TaNbPtS6 (Cm)

TaNbPtS6 was built from TaNbMoS6 (Cm; itself made from MoS2 by substitution) by replacing Mo by Pt.

How was it computed?
We optimised the atoms and lattice with plane-wave r2SCAN+D3(BJ) in VASP, keeping the symmetry.

Computing times, on virtual CPUs of a shared Intel Xeon server
Method | k-points | One run
r2SCAN+D3(BJ) (VASP) | 10×10×10 | not given
r2SCAN+D3(BJ) (GPAW) | 10×10×10 | 35 min on 8 CPUs
TASK (VASP) | 10×10×10 | not given
SCAN (GPAW) | 10×10×10 | 37 min on 8 CPUs
One run is the wall time to compute the 9-atom cell from scratch, at fixed geometry with those k-points, plus any analysis of its bands, orbitals and charges, which differs between methods.

The formation energy's elemental references include the S8 molecule. The density of states is a broadened average over interpolated bands, and can be 20% or more from the value at the Fermi level itself.

Where are the atoms?
{"space_group": "Cm (No. 8)", "abc_angstrom": [11.934, 3.438, 9.836], "angles": [90, 116.07, 90], "sites": [["S", "2a", 0.6754, 0, 0.0794], ["S", "2a", 0.9933, 0, 0.2581], ["S", "2a", 0.3201, 0, 0.4168], ["S", "2a", 0.6793, 0, 0.5838], ["S", "2a", 0.9877, 0, 0.7483], ["S", "2a", 0.3449, 0, 0.915], ["Nb", "2a", 0.0131, 0, 0.0174], ["Pt", "2a", 0.3334, 0, 0.6665], ["Ta", "2a", 0.6528, 0, 0.3146]]}

What does the calculation predict?
Method | Formation energy (eV/atom) | Volume per atom (Å³) | Density of states at E_F (states/eV per atom)
r2SCAN+D3(BJ) | −0.933 | 20.14 | 0.43

It has no band gap in r2SCAN+D3(BJ), and the states at the Fermi level are mainly Nb d and Ta d.